Crystal record: Tl4SiGe3P4 (Cm)

This crystal was derived from AlSiP (R3m) by replacing 75% of the Si by Ge in an ordered pattern, then replacing Al by Tl.

Our DFT code relaxed the cell in r2SCAN, with our DFT code's soft PAW datasets, plane waves to 500 eV, Gaussian smearing of 0.1 eV. A copy was also relaxed with PBEsol (our DFT code) and the machine-learned potential PET-MAD-S 1.6.

Computing times, on virtual CPUs of a shared AMD EPYC server
Method | k-points | One run
r2SCAN (our DFT code) | 8×5×8 | 2.1 min on 2 CPUs
r2SCAN (VASP) | 8×5×8 | not given
PBEsol (our DFT code) | 8×5×8 | 2.6 min on 1 CPU
r2SCAN+SOC (our DFT code) | 8×5×8 | 2.3 min on 6 CPUs
rMS-RPBEl (VASP) | 8×5×8 | not given
HSE06 (our DFT code) | 8×5×8 | 96 s on 16 CPUs
PET-MAD-S 1.6 | n/a | under 1 s on 1 CPU
One run is the wall time to compute the 12-atom cell from scratch, at fixed geometry with those k-points, plus any analysis of its bands, orbitals and charges, which differs between methods.

The formation energy's elemental references include orthorhombic P. The density of states is a broadened average over interpolated bands, and can be 20% or more from the value at the Fermi level itself.

The crystal is monoclinic (Cm). Its primitive cell in POSCAR format:
Tl4SiGe3P4
1.0
-4.1513 0 0
0 -0.8318 7.1406
2.0757 10.3884 0.0036
Tl Ge Si P
4 3 1 4
Direct
0.0033 0.0019 0.0066
0.5068 0.5017 0.0136
0.8314 0.2777 0.6627
0.3319 0.7767 0.6638
0.6707 0.8868 0.3414
0.1701 0.3933 0.3403
0.1333 0.0439 0.2667
0.6348 0.5453 0.2697
0.784 0.9274 0.568
0.2834 0.4283 0.5668
0.9561 0.3209 0.9122
0.4562 0.8168 0.9124

Property | r2SCAN | PBEsol | PET-MAD-S 1.6
Formation energy (eV/atom) | 0.140 | 0.174 | 0.130
Volume per atom (Å³) | 25.66 | 25.36 | 25.78
Bulk modulus (GPa) | n/a | 58 | 59
Density of states within 0.4 eV of E_F (states/eV per atom) | 0.04 | 0.07 | n/a
Shear modulus (GPa) | n/a | 32 | 29
Debye temperature from elasticity (K) | n/a | 250 | 239

It has no band gap in r2SCAN. It has none in HSE06 either.

At 0 K, PBEsol finds no imaginary vibration at the zone centre. In r2SCAN it is unstable against its elements.